Relaxed structures: CoFe

One point defect at a time was put into CoFe: Fe vacancy; Fe-on-Co antisite. The perfect cell has 32 atoms. Its lattice was held, and the atoms relaxed.

A neutral Fe vacancy in CoFe (Cmmm), 32-atom cell, spin-polarized, relaxed in PBEsol (Quantum ESPRESSO):
{"group": "Immm", "cell": {"a": 7.889, "b": 7.968, "c": 11.131}, "sites": [["Co", "8k", 0.25, 0.25, 0.25], ["Co", "8m", 0.2469, 0, 0.1228], ["Co", "8m", 0.2496, 0.5, 0.1248], ["Co", "8n", 0.2483, 0.2509, 0.5], ["Fe", "2b", 0, 0.5, 0.5], ["Fe", "2c", 0, 0, 0.5], ["Fe", "2d", 0, 0.5, 0], ["Fe", "4i", 0, 0, 0.2501], ["Fe", "4j", 0, 0.5, 0.2502], ["Fe", "8l", 0, 0.2426, 0.1215], ["Fe", "8l", 0, 0.2504, 0.3742]]}

A neutral Fe-on-Co antisite in CoFe (Cmmm), 32-atom cell, spin-polarized, relaxed in PBEsol (Quantum ESPRESSO):
{"group": "Immm", "cell": {"a": 7.889, "b": 7.968, "c": 11.131}, "sites": [["Co", "2a", 0, 0, 0], ["Co", "2b", 0, 0.5, 0.5], ["Co", "2d", 0, 0.5, 0], ["Co", "4i", 0, 0, 0.2486], ["Co", "4j", 0, 0.5, 0.2506], ["Co", "8l", 0, 0.2491, 0.3754], ["Co", "8l", 0, 0.2506, 0.1254], ["Fe", "2c", 0, 0, 0.5], ["Fe", "8k", 0.25, 0.25, 0.25], ["Fe", "8m", 0.2494, 0.5, 0.1254], ["Fe", "8m", 0.2499, 0.5, 0.375], ["Fe", "8n", 0.2494, 0.25, 0]]}
